Crystal record: Hf4C3S (Cmmm)

This crystal was modelled from Hf4C3O (Cmmm) by replacing O by S.

The geometry is from r2SCAN (VASP, 520 eV cutoff) under symmetry constraints. Values from PBEsol (VASP), the machine-learned potential MACE-MPA-0 and rMS-RPBEl (VASP) follow a separate relaxation.

Computing times, on virtual CPUs of a shared AMD EPYC server
Method | k-points | One run
r2SCAN (VASP) | 7×7×11 | 4.6 min on 2 CPUs
PBEsol (VASP) | 7×7×11 | 4.4 min on 1 CPU
rSCAN (VASP) | 7×7×11 | 10 min on 1 CPU
rMS-RPBEl (VASP) | 7×7×11 | 4.5 min on 2 CPUs
HSE06 (VASP) | 6×6×10 | 33 min on 16 CPUs
MACE-MPA-0 | n/a | under 1 s on 1 CPU
One run is the wall time to compute the 8-atom cell from scratch, at fixed geometry with those k-points, plus any analysis of its bands, orbitals and charges, which differs between methods. HSE06 (VASP) takes its exact exchange from every second k-point along each axis.

The formation energy's elemental references include diamond-cubic C and the S8 molecule. rMS-RPBEl is a regularised meta-GGA “made simple”, meant for molecules on metals. The density of states is a broadened average over interpolated bands, and can be 20% or more from the value at the Fermi level itself.

{"space_group": "Cmmm (No. 65)", "abc_angstrom": [6.814, 9.542, 3.343], "angles": [90, 90, 90], "sites": [["C", "2c", 0, 0.5, 0.5], ["C", "4e", 0.25, 0.25, 0], ["S", "2d", 0, 0, 0.5], ["Hf", "4g", 0.2781, 0, 0], ["Hf", "4j", 0, 0.2618, 0.5]]}

At 0 K, MACE-MPA-0 finds no imaginary vibration in a supercell of 16 atoms.

Property | Method and value
Formation energy (eV/atom) | r2SCAN gives −1.243, PBEsol gives −1.128, MACE-MPA-0 gives −1.133, rMS-RPBEl gives −1.048
Volume per atom (Å³) | r2SCAN gives 13.58, PBEsol gives 13.32, MACE-MPA-0 gives 13.62, rMS-RPBEl gives 13.61
Bulk modulus (GPa) | r2SCAN gives 221, PBEsol gives 224, MACE-MPA-0 gives 223
Density of states at E_F (states/eV per atom) | r2SCAN gives 0.22, PBEsol gives 0.23, rMS-RPBEl gives 0.23
Shear modulus (GPa) | r2SCAN gives 158, PBEsol gives 157, MACE-MPA-0 gives 140
Debye temperature from elasticity (K) | r2SCAN gives 502, PBEsol gives 498, MACE-MPA-0 gives 473

It has no band gap in r2SCAN, and the states at the Fermi level are mainly Hf d. It has none in HSE06 either.